Relaxed structures: CoAg2Al3

In CoAg2Al3, the spins of the Co atoms were started parallel, alternating in sign from one plane of Co to the next, or absent. The atoms, the lattice and the sizes of the moments relaxed in each state.

CoAg2Al3 (P3m1), spins ferromagnetic, relaxed in PBEsol (VASP):
{"group": "P3m1", "cell": {"a": 2.842, "c": 12.883}, "sites": [["Ag", "1a", 0, 0, 0.4992], ["Ag", "1b", "1/3", "2/3", 0.844], ["Al", "1b", "1/3", "2/3", 0.3257], ["Al", "1c", "2/3", "1/3", 0.1469], ["Al", "1c", "2/3", "1/3", 0.6735], ["Co", "1a", 0, 0, 0.0107]]}

CoAg2Al3 (P3m1), spins alternating (0001) planes, relaxed in PBEsol (VASP):
{"group": "P3m1", "cell": {"a": 2.84, "c": 12.891}, "sites": [["Ag", "1a", 0, 0, 0.5003], ["Ag", "1b", "1/3", "2/3", 0.156], ["Al", "1b", "1/3", "2/3", 0.6738], ["Al", "1c", "2/3", "1/3", 0.3262], ["Al", "1c", "2/3", "1/3", 0.8543], ["Co", "1a", 0, 0, 0.9894]]}

CoAg2Al3 (started in P3m1), spins alternating (10-10) planes, relaxed in PBEsol (VASP):
{"group": "Cm", "cell": {"a": 4.894, "b": 2.839, "c": 12.892, "beta": 90.03}, "sites": [["Ag", "2a", 0.3349, 0, 0.8446], ["Ag", "2a", 0.4988, 0.5, 0.4992], ["Al", "2a", 0.1663, 0.5, 0.1457], ["Al", "2a", 0.1675, 0.5, 0.6737], ["Al", "2a", 0.3323, 0, 0.3253], ["Co", "2a", 0.0003, 0, 0.0115]]}

CoAg2Al3 (P3m1), no spin, relaxed in PBEsol (VASP):
{"group": "P3m1", "cell": {"a": 2.834, "c": 12.877}, "sites": [["Ag", "1a", 0, 0, 0.4989], ["Ag", "1b", "1/3", "2/3", 0.8447], ["Al", "1b", "1/3", "2/3", 0.3251], ["Al", "1c", "2/3", "1/3", 0.1459], ["Al", "1c", "2/3", "1/3", 0.6736], ["Co", "1a", 0, 0, 0.0117]]}
